Crystal record: LuNi7O12 (Im-3)

The starting structure is a calculated one from the Open Quantum Materials Database.

r2SCAN: meta-GGA DFT (VASP), gave the structure
PBEsol: plane-wave DFT (VASP), relaxed for itself
CHGNet 0.3.0: machine-learned potential, relaxed for itself

Computing times, on virtual CPUs of a shared Intel Xeon server
Method | k-points | One run
r2SCAN (VASP) | 7×7×7 | not given
PBEsol (VASP) | 7×7×7 | not given
HSE06 (VASP) | 4×4×4 | not given
CHGNet 0.3.0 | n/a | 1 s on 1 CPU
PBEsol+DMFT (w2dynamics) | 8×8×8 | 17 min on 8 CPUs
One run is the wall time to compute the 20-atom cell from scratch, at fixed geometry with those k-points, plus any analysis of its bands, orbitals and charges, which differs between methods. DMFT's k-points and times are for primitive cells, which can have fewer atoms, and one run covers its bands and all the iterations of its loop.

A machine-learned potential finds that this structure, once disturbed, distorts and gains at least 10 meV per atom. r2SCAN tends to overstate a metal's moments. The density of states is a broadened average over interpolated bands, and can be 20% or more from the value at the Fermi level itself. The spins were started parallel, and another order may lie lower.

Formation energy (eV/atom): r2SCAN gives −1.394
Spin moment per atom (μB): r2SCAN gives 0.34, PBEsol gives 0.09
Volume per atom (Å³): r2SCAN gives 9.09, CHGNet 0.3.0 gives 9.56
Density of states within 0.4 eV of E_F (states/eV per atom): r2SCAN gives 0.33, PBEsol gives 0.72

It has no band gap in r2SCAN, and the states at the Fermi level are mainly Ni d and O p. Dynamical mean-field theory (PBEsol+DMFT in w2dynamics; U = 8.9 eV and J = 0.93 eV on Ni d; a static U of 8 eV on O p; no 4f states) describes the paramagnet at 600 K. Such results depend on U and J, and some true Mott insulators stay metals. The paramagnet is a metal whose carriers scatter off the localised d electrons of Ni, so no mass enhancement is given. It has unscreened d moments of up to 1.1 μB. These are doubtful, since the loop parted the Ni sites' d counts by 0.5 electrons, which may be an artefact of its fixed density.

At 0 K, CHGNet 0.3.0 finds it unstable, with imaginary vibration at the zone centre (down to 69i cm⁻¹).

The crystal is cubic (Im-3). Its primitive cell in POSCAR format:
LuNi7O12
1.0
-3.5687 3.5687 3.5687
3.5687 -3.5687 3.5687
3.5687 3.5687 -3.5687
O Ni Lu
12 7 1
Direct
0.1737 0.6939 0.8675
0.8263 0.3061 0.1325
0.8263 0.6939 0.5202
0.1737 0.3061 0.4798
0.3061 0.1325 0.8263
0.6939 0.8675 0.1737
0.3061 0.4798 0.1737
0.6939 0.5202 0.8263
0.4798 0.1737 0.3061
0.5202 0.8263 0.6939
0.1325 0.8263 0.3061
0.8675 0.1737 0.6939
0.5 0.5 0
0.5 0 0.5
0 0.5 0.5
0.5 0 0
0.5 0.5 0.5
0 0.5 0
0 0 0.5
0 0 0